Relaxed structures: C2H2O4

Hydrostatic pressure was applied to C2H2O4. The atoms and the lattice relaxed at each pressure.

C2H2O4 (P21/c), relaxed in r2SCAN+D3(BJ) (our DFT code) (doubtful):
{"group": "P2_1/c", "cell": {"a": 5.265, "b": 5.815, "c": 5.346, "beta": 116.75}, "sites": [["C", "4e", 0.1447, 0.5027, 0.4987], ["H", "4e", 0.4751, 0.6034, 0.3047], ["O", "4e", 0.1785, 0.608, 0.3182], ["O", "4e", 0.3381, 0.1105, 0.2059]]}

C2H2O4 (P21/c), relaxed in rVV10 (our DFT code):
{"group": "P2_1/c", "cell": {"a": 5.325, "b": 5.909, "c": 5.28, "beta": 116.14}, "sites": [["C", "4e", 0.1437, 0.5028, 0.4982], ["H", "4e", 0.477, 0.599, 0.2982], ["O", "4e", 0.1785, 0.604, 0.3117], ["O", "4e", 0.3363, 0.1064, 0.2125]]}

C2H2O4 (P21/c), relaxed in HSE06+D3(BJ) (our DFT code):
{"group": "P2_1/c", "cell": {"a": 5.261, "b": 6.058, "c": 5.398, "beta": 115.3}, "sites": [["C", "4e", 0.1453, 0.5029, 0.4995], ["H", "4e", 0.4817, 0.5992, 0.3071], ["O", "4e", 0.184, 0.6027, 0.3235], ["O", "4e", 0.3317, 0.1047, 0.202]]}

C2H2O4 (P21/c), relaxed in PBEsol+D3 (SIESTA):
{"group": "P2_1/c", "cell": {"a": 5.145, "b": 5.688, "c": 5.256, "beta": 117.31}, "sites": [["C", "4e", 0.1494, 0.0006, 0.9982], ["H", "4e", 0.4362, 0.6037, 0.3038], ["O", "4e", 0.1723, 0.6084, 0.3009], ["O", "4e", 0.3542, 0.1126, 0.208]]}

C2H2O4 (P21/c), at 1 GPa, relaxed in r2SCAN+D3(BJ) (our DFT code):
{"group": "P2_1/c", "cell": {"a": 5.245, "b": 5.706, "c": 5.236, "beta": 117.14}, "sites": [["C", "4e", 0.1447, 0.5022, 0.4983], ["H", "4e", 0.4708, 0.6028, 0.2986], ["O", "4e", 0.1759, 0.6072, 0.3111], ["O", "4e", 0.3412, 0.1106, 0.2119]]}

C2H2O4 (P21/c), at 1 GPa, relaxed in rVV10 (our DFT code):
{"group": "P2_1/c", "cell": {"a": 5.306, "b": 5.796, "c": 5.181, "beta": 116.47}, "sites": [["C", "4e", 0.1437, 0.5023, 0.4978], ["H", "4e", 0.4734, 0.5991, 0.293], ["O", "4e", 0.1765, 0.6037, 0.3056], ["O", "4e", 0.3388, 0.1072, 0.2176]]}

C2H2O4 (P21/c), at 1 GPa, relaxed in HSE06+D3(BJ) (our DFT code):
{"group": "P2_1/c", "cell": {"a": 5.242, "b": 5.887, "c": 5.251, "beta": 115.91}, "sites": [["C", "4e", 0.1453, 0.5026, 0.499], ["H", "4e", 0.4766, 0.5989, 0.2993], ["O", "4e", 0.1805, 0.6029, 0.3148], ["O", "4e", 0.3358, 0.1053, 0.2098]]}

C2H2O4 (P21/c), at 2 GPa, relaxed in r2SCAN+D3(BJ) (our DFT code):
{"group": "P2_1/c", "cell": {"a": 5.228, "b": 5.62, "c": 5.166, "beta": 117.43}, "sites": [["C", "4e", 0.1447, 0.5017, 0.498], ["H", "4e", 0.4675, 0.6028, 0.2949], ["O", "4e", 0.1741, 0.607, 0.3063], ["O", "4e", 0.3435, 0.1112, 0.2156]]}

C2H2O4 (P21/c), at 2 GPa, relaxed in rVV10 (our DFT code):
{"group": "P2_1/c", "cell": {"a": 5.288, "b": 5.706, "c": 5.118, "beta": 116.75}, "sites": [["C", "4e", 0.1437, 0.5017, 0.4975], ["H", "4e", 0.4702, 0.5994, 0.2897], ["O", "4e", 0.1749, 0.6035, 0.3011], ["O", "4e", 0.341, 0.1082, 0.2209]]}

C2H2O4 (P21/c), at 2 GPa, relaxed in HSE06+D3(BJ) (our DFT code):
{"group": "P2_1/c", "cell": {"a": 5.224, "b": 5.766, "c": 5.167, "beta": 116.32}, "sites": [["C", "4e", 0.1453, 0.5022, 0.4986], ["H", "4e", 0.4728, 0.5994, 0.295], ["O", "4e", 0.1783, 0.6034, 0.3094], ["O", "4e", 0.3387, 0.1064, 0.2141]]}

C2H2O4 (P21/c), at 3 GPa, relaxed in r2SCAN+D3(BJ) (our DFT code):
{"group": "P2_1/c", "cell": {"a": 5.213, "b": 5.55, "c": 5.114, "beta": 117.68}, "sites": [["C", "4e", 0.1448, 0.5013, 0.4977], ["H", "4e", 0.4647, 0.603, 0.2922], ["O", "4e", 0.1726, 0.607, 0.3026], ["O", "4e", 0.3454, 0.112, 0.2183]]}

C2H2O4 (P21/c), at 3 GPa, relaxed in rVV10 (our DFT code):
{"group": "P2_1/c", "cell": {"a": 5.272, "b": 5.632, "c": 5.071, "beta": 117.0}, "sites": [["C", "4e", 0.1437, 0.5013, 0.4972], ["H", "4e", 0.4677, 0.6, 0.2875], ["O", "4e", 0.1736, 0.6037, 0.2978], ["O", "4e", 0.3427, 0.1094, 0.2231]]}

C2H2O4 (P21/c), at 3 GPa, relaxed in HSE06+D3(BJ) (our DFT code):
{"group": "P2_1/c", "cell": {"a": 5.208, "b": 5.67, "c": 5.113, "beta": 116.72}, "sites": [["C", "4e", 0.1453, 0.5018, 0.4983], ["H", "4e", 0.4695, 0.6, 0.2921], ["O", "4e", 0.1762, 0.6038, 0.3053], ["O", "4e", 0.3411, 0.1076, 0.2169]]}

C2H2O4 (P21/c), at 4 GPa, relaxed in r2SCAN+D3(BJ) (our DFT code) (doubtful):
{"group": "P2_1/c", "cell": {"a": 5.199, "b": 5.489, "c": 5.072, "beta": 117.89}, "sites": [["C", "4e", 0.1448, 0.5008, 0.4975], ["H", "4e", 0.4622, 0.6033, 0.29], ["O", "4e", 0.1714, 0.607, 0.2997], ["O", "4e", 0.3471, 0.1129, 0.2204]]}

C2H2O4 (P21/c), at 4 GPa, relaxed in rVV10 (our DFT code):
{"group": "P2_1/c", "cell": {"a": 5.258, "b": 5.57, "c": 5.034, "beta": 117.23}, "sites": [["C", "4e", 0.1438, 0.5008, 0.497], ["H", "4e", 0.4653, 0.6005, 0.2856], ["O", "4e", 0.1724, 0.604, 0.2951], ["O", "4e", 0.3443, 0.1105, 0.2249]]}

C2H2O4 (P21/c), at 4 GPa, relaxed in HSE06+D3(BJ) (our DFT code):
{"group": "P2_1/c", "cell": {"a": 5.195, "b": 5.591, "c": 5.068, "beta": 116.99}, "sites": [["C", "4e", 0.1453, 0.5015, 0.498], ["H", "4e", 0.467, 0.6007, 0.29], ["O", "4e", 0.1748, 0.6044, 0.3022], ["O", "4e", 0.3429, 0.1089, 0.219]]}

C2H2O4 (P21/c), at 4 GPa, relaxed in PBEsol+D3 (SIESTA):
{"group": "P2_1/c", "cell": {"a": 5.117, "b": 5.393, "c": 5.051, "beta": 118.49}, "sites": [["C", "4e", 0.1487, 0.0024, 0.9975], ["H", "4e", 0.4279, 0.6026, 0.2902], ["O", "4e", 0.1649, 0.6067, 0.2856], ["O", "4e", 0.3611, 0.1146, 0.2214]]}
